Relaxed structures: In5GaP3Sb3

A uniaxial stress strained In5GaP3Sb3 along [0001]. Positive strain is tensile. The atoms and the rest of the lattice relaxed, so that the only stress is the imposed one.

In5GaP3Sb3 (P3m1), relaxed in PBEsol (VASP):
{"group": "P3m1", "cell": {"a": 4.331, "c": 21.311}, "sites": [["Ga", "1b", "1/3", "2/3", 0.6735], ["In", "1a", 0, 0, 0.0049], ["In", "1a", 0, 0, 0.4997], ["In", "1b", "1/3", "2/3", 0.1595], ["In", "1c", "2/3", "1/3", 0.3447], ["In", "1c", "2/3", "1/3", 0.8197], ["P", "1a", 0, 0, 0.1241], ["P", "1b", "1/3", "2/3", 0.7843], ["P", "1c", "2/3", "1/3", 0.4638], ["Sb", "1a", 0, 0, 0.6322], ["Sb", "1b", "1/3", "2/3", 0.2916], ["Sb", "1c", "2/3", "1/3", 0.9519]]}

In5GaP3Sb3 (P3m1), relaxed in SG4 (VASP):
{"group": "P3m1", "cell": {"a": 4.323, "c": 21.284}, "sites": [["Ga", "1b", "1/3", "2/3", 0.6736], ["In", "1a", 0, 0, 0.0051], ["In", "1a", 0, 0, 0.4996], ["In", "1b", "1/3", "2/3", 0.1593], ["In", "1c", "2/3", "1/3", 0.345], ["In", "1c", "2/3", "1/3", 0.8194], ["P", "1a", 0, 0, 0.1242], ["P", "1b", "1/3", "2/3", 0.7843], ["P", "1c", "2/3", "1/3", 0.464], ["Sb", "1a", 0, 0, 0.6322], ["Sb", "1b", "1/3", "2/3", 0.2915], ["Sb", "1c", "2/3", "1/3", 0.9517]]}

In5GaP3Sb3 (P3m1), -1.2% uniaxial strain along [0001], relaxed in r2SCAN (VASP):
{"group": "P3m1", "cell": {"a": 4.364, "c": 21.165}, "sites": [["Ga", "1b", "1/3", "2/3", 0.6732], ["In", "1a", 0, 0, 0.0044], ["In", "1a", 0, 0, 0.4992], ["In", "1b", "1/3", "2/3", 0.1594], ["In", "1c", "2/3", "1/3", 0.3441], ["In", "1c", "2/3", "1/3", 0.8197], ["P", "1a", 0, 0, 0.1243], ["P", "1b", "1/3", "2/3", 0.7845], ["P", "1c", "2/3", "1/3", 0.464], ["Sb", "1a", 0, 0, 0.6325], ["Sb", "1b", "1/3", "2/3", 0.2922], ["Sb", "1c", "2/3", "1/3", 0.9525]]}

In5GaP3Sb3 (P3m1), -1.2% uniaxial strain along [0001], relaxed in PBEsol (VASP):
{"group": "P3m1", "cell": {"a": 4.344, "c": 21.056}, "sites": [["Ga", "1b", "1/3", "2/3", 0.6731], ["In", "1a", 0, 0, 0.0046], ["In", "1a", 0, 0, 0.4993], ["In", "1b", "1/3", "2/3", 0.159], ["In", "1c", "2/3", "1/3", 0.3444], ["In", "1c", "2/3", "1/3", 0.8192], ["P", "1a", 0, 0, 0.1246], ["P", "1b", "1/3", "2/3", 0.7848], ["P", "1c", "2/3", "1/3", 0.4643], ["Sb", "1a", 0, 0, 0.6326], ["Sb", "1b", "1/3", "2/3", 0.2919], ["Sb", "1c", "2/3", "1/3", 0.9522]]}

In5GaP3Sb3 (P3m1), -1.2% uniaxial strain along [0001], relaxed in SG4 (VASP):
{"group": "P3m1", "cell": {"a": 4.336, "c": 21.03}, "sites": [["Ga", "1b", "1/3", "2/3", 0.6733], ["In", "1a", 0, 0, 0.0047], ["In", "1a", 0, 0, 0.4993], ["In", "1b", "1/3", "2/3", 0.1587], ["In", "1c", "2/3", "1/3", 0.3447], ["In", "1c", "2/3", "1/3", 0.8187], ["P", "1a", 0, 0, 0.1247], ["P", "1b", "1/3", "2/3", 0.7848], ["P", "1c", "2/3", "1/3", 0.4647], ["Sb", "1a", 0, 0, 0.6327], ["Sb", "1b", "1/3", "2/3", 0.2918], ["Sb", "1c", "2/3", "1/3", 0.9519]]}

In5GaP3Sb3 (P3m1), +1.2% uniaxial strain along [0001], relaxed in r2SCAN (VASP):
{"group": "P3m1", "cell": {"a": 4.341, "c": 21.679}, "sites": [["Ga", "1b", "1/3", "2/3", 0.674], ["In", "1a", 0, 0, 0.0051], ["In", "1a", 0, 0, 0.5], ["In", "1b", "1/3", "2/3", 0.1601], ["In", "1c", "2/3", "1/3", 0.3448], ["In", "1c", "2/3", "1/3", 0.8205], ["P", "1a", 0, 0, 0.1234], ["P", "1b", "1/3", "2/3", 0.7837], ["P", "1c", "2/3", "1/3", 0.4631], ["Sb", "1a", 0, 0, 0.632], ["Sb", "1b", "1/3", "2/3", 0.2915], ["Sb", "1c", "2/3", "1/3", 0.9519]]}

In5GaP3Sb3 (P3m1), +1.2% uniaxial strain along [0001], relaxed in PBEsol (VASP):
{"group": "P3m1", "cell": {"a": 4.319, "c": 21.567}, "sites": [["Ga", "1b", "1/3", "2/3", 0.6739], ["In", "1a", 0, 0, 0.0053], ["In", "1a", 0, 0, 0.5001], ["In", "1b", "1/3", "2/3", 0.1599], ["In", "1c", "2/3", "1/3", 0.345], ["In", "1c", "2/3", "1/3", 0.8202], ["P", "1a", 0, 0, 0.1236], ["P", "1b", "1/3", "2/3", 0.7839], ["P", "1c", "2/3", "1/3", 0.4633], ["Sb", "1a", 0, 0, 0.6319], ["Sb", "1b", "1/3", "2/3", 0.2913], ["Sb", "1c", "2/3", "1/3", 0.9516]]}

In5GaP3Sb3 (P3m1), +1.2% uniaxial strain along [0001], relaxed in SG4 (VASP):
{"group": "P3m1", "cell": {"a": 4.31, "c": 21.541}, "sites": [["Ga", "1b", "1/3", "2/3", 0.674], ["In", "1a", 0, 0, 0.0054], ["In", "1a", 0, 0, 0.5], ["In", "1b", "1/3", "2/3", 0.1598], ["In", "1c", "2/3", "1/3", 0.3453], ["In", "1c", "2/3", "1/3", 0.82], ["P", "1a", 0, 0, 0.1236], ["P", "1b", "1/3", "2/3", 0.7839], ["P", "1c", "2/3", "1/3", 0.4635], ["Sb", "1a", 0, 0, 0.6319], ["Sb", "1b", "1/3", "2/3", 0.2912], ["Sb", "1c", "2/3", "1/3", 0.9514]]}

In5GaP3Sb3 (P3m1), +2.4% uniaxial strain along [0001], relaxed in r2SCAN (VASP):
{"group": "P3m1", "cell": {"a": 4.331, "c": 21.936}, "sites": [["Ga", "1b", "1/3", "2/3", 0.6743], ["In", "1a", 0, 0, 0.0054], ["In", "1a", 0, 0, 0.5004], ["In", "1b", "1/3", "2/3", 0.1604], ["In", "1c", "2/3", "1/3", 0.3452], ["In", "1c", "2/3", "1/3", 0.8207], ["P", "1a", 0, 0, 0.123], ["P", "1b", "1/3", "2/3", 0.7833], ["P", "1c", "2/3", "1/3", 0.4627], ["Sb", "1a", 0, 0, 0.6318], ["Sb", "1b", "1/3", "2/3", 0.2913], ["Sb", "1c", "2/3", "1/3", 0.9516]]}

In5GaP3Sb3 (P3m1), +2.4% uniaxial strain along [0001], relaxed in PBEsol (VASP):
{"group": "P3m1", "cell": {"a": 4.308, "c": 21.823}, "sites": [["Ga", "1b", "1/3", "2/3", 0.6743], ["In", "1a", 0, 0, 0.0055], ["In", "1a", 0, 0, 0.5003], ["In", "1b", "1/3", "2/3", 0.1604], ["In", "1c", "2/3", "1/3", 0.3453], ["In", "1c", "2/3", "1/3", 0.8207], ["P", "1a", 0, 0, 0.1231], ["P", "1b", "1/3", "2/3", 0.7835], ["P", "1c", "2/3", "1/3", 0.4628], ["Sb", "1a", 0, 0, 0.6316], ["Sb", "1b", "1/3", "2/3", 0.2911], ["Sb", "1c", "2/3", "1/3", 0.9515]]}

In5GaP3Sb3 (P3m1), +2.4% uniaxial strain along [0001], relaxed in SG4 (VASP):
{"group": "P3m1", "cell": {"a": 4.299, "c": 21.797}, "sites": [["Ga", "1b", "1/3", "2/3", 0.6744], ["In", "1a", 0, 0, 0.0057], ["In", "1a", 0, 0, 0.5003], ["In", "1b", "1/3", "2/3", 0.1602], ["In", "1c", "2/3", "1/3", 0.3456], ["In", "1c", "2/3", "1/3", 0.8204], ["P", "1a", 0, 0, 0.1232], ["P", "1b", "1/3", "2/3", 0.7834], ["P", "1c", "2/3", "1/3", 0.463], ["Sb", "1a", 0, 0, 0.6316], ["Sb", "1b", "1/3", "2/3", 0.291], ["Sb", "1c", "2/3", "1/3", 0.9511]]}

In5GaP3Sb3 (P3m1), +2.4% uniaxial strain along [0001], other dimensions held, relaxed in r2SCAN (VASP):
{"group": "P3m1", "cell": {"a": 4.352, "c": 21.936}, "sites": [["Ga", "1b", "1/3", "2/3", 0.6742], ["In", "1a", 0, 0, 0.0052], ["In", "1a", 0, 0, 0.5002], ["In", "1b", "1/3", "2/3", 0.1604], ["In", "1c", "2/3", "1/3", 0.3449], ["In", "1c", "2/3", "1/3", 0.8207], ["P", "1a", 0, 0, 0.1231], ["P", "1b", "1/3", "2/3", 0.7834], ["P", "1c", "2/3", "1/3", 0.4627], ["Sb", "1a", 0, 0, 0.6319], ["Sb", "1b", "1/3", "2/3", 0.2915], ["Sb", "1c", "2/3", "1/3", 0.9519]]}

In5GaP3Sb3 (P3m1), +2.4% uniaxial strain along [0001], other dimensions held, relaxed in PBEsol (VASP):
{"group": "P3m1", "cell": {"a": 4.331, "c": 21.823}, "sites": [["Ga", "1b", "1/3", "2/3", 0.6742], ["In", "1a", 0, 0, 0.0054], ["In", "1a", 0, 0, 0.5002], ["In", "1b", "1/3", "2/3", 0.1601], ["In", "1c", "2/3", "1/3", 0.3451], ["In", "1c", "2/3", "1/3", 0.8204], ["P", "1a", 0, 0, 0.1232], ["P", "1b", "1/3", "2/3", 0.7836], ["P", "1c", "2/3", "1/3", 0.4629], ["Sb", "1a", 0, 0, 0.6318], ["Sb", "1b", "1/3", "2/3", 0.2913], ["Sb", "1c", "2/3", "1/3", 0.9516]]}

In5GaP3Sb3 (P3m1), +2.4% uniaxial strain along [0001], other dimensions held, relaxed in SG4 (VASP):
{"group": "P3m1", "cell": {"a": 4.323, "c": 21.797}, "sites": [["Ga", "1b", "1/3", "2/3", 0.6743], ["In", "1a", 0, 0, 0.0055], ["In", "1a", 0, 0, 0.5001], ["In", "1b", "1/3", "2/3", 0.1601], ["In", "1c", "2/3", "1/3", 0.3454], ["In", "1c", "2/3", "1/3", 0.8203], ["P", "1a", 0, 0, 0.1233], ["P", "1b", "1/3", "2/3", 0.7835], ["P", "1c", "2/3", "1/3", 0.4631], ["Sb", "1a", 0, 0, 0.6318], ["Sb", "1b", "1/3", "2/3", 0.2912], ["Sb", "1c", "2/3", "1/3", 0.9514]]}
